Computed properties of WMoCO (P-3m1)

This crystal was derived from WMoCN (P-3m1; itself made from MoN by substitution) by replacing N by O.

We optimised the atoms and lattice with plane-wave PBEsol, keeping the symmetry. For comparison we relaxed it with the machine-learned potential PET-MAD-S 1.6.

Computing times, on virtual CPUs of a shared Intel Xeon (Granite Rapids) server
Method | k-points | One run
PBEsol | 16×16×4 | 50 s on 1 CPU
r2SCAN | 16×16×4 | 33 s on 1 CPU
PET-MAD-S 1.6 | n/a | under 1 s on 1 CPU
One run is the wall time to compute the 8-atom cell from scratch, at fixed geometry with those k-points, plus any analysis of its bands, orbitals and charges, which differs between methods.

A machine-learned potential finds that this structure, once disturbed, distorts and gains at least 90 meV per atom. The density of states is a broadened average over interpolated bands, and can be 20% or more from the value at the Fermi level itself. PBEsol: This metal's shear constants change too much with the k-mesh or smearing to give. The formation energy's elemental references include diamond-cubic C.

The crystal is trigonal (P-3m1). Its primitive cell in POSCAR format:
WMoCO
1.0
0 2.4474 -1.413
0 -2.4474 -1.413
-12.1082 0 0
C O Mo W
2 2 2 2
Direct
0.3333 0.6667 0.6226
0.6667 0.3333 0.3774
0.6667 0.3333 0.1195
0.3333 0.6667 0.8805
0 0 0.7323
0 0 0.2677
0 0 0.5
0 0 0

Property | Method and value
Formation energy (eV/atom) | PBEsol gives −0.437
Volume per atom (Å³) | PBEsol gives 10.47, PET-MAD-S 1.6 gives 10.49
Density of states at E_F (states/eV per atom) | PBEsol gives 0.60

It has no band gap in PBEsol, and the states at the Fermi level are mainly Mo d and W d.

At 0 K, PBEsol finds it unstable against strain.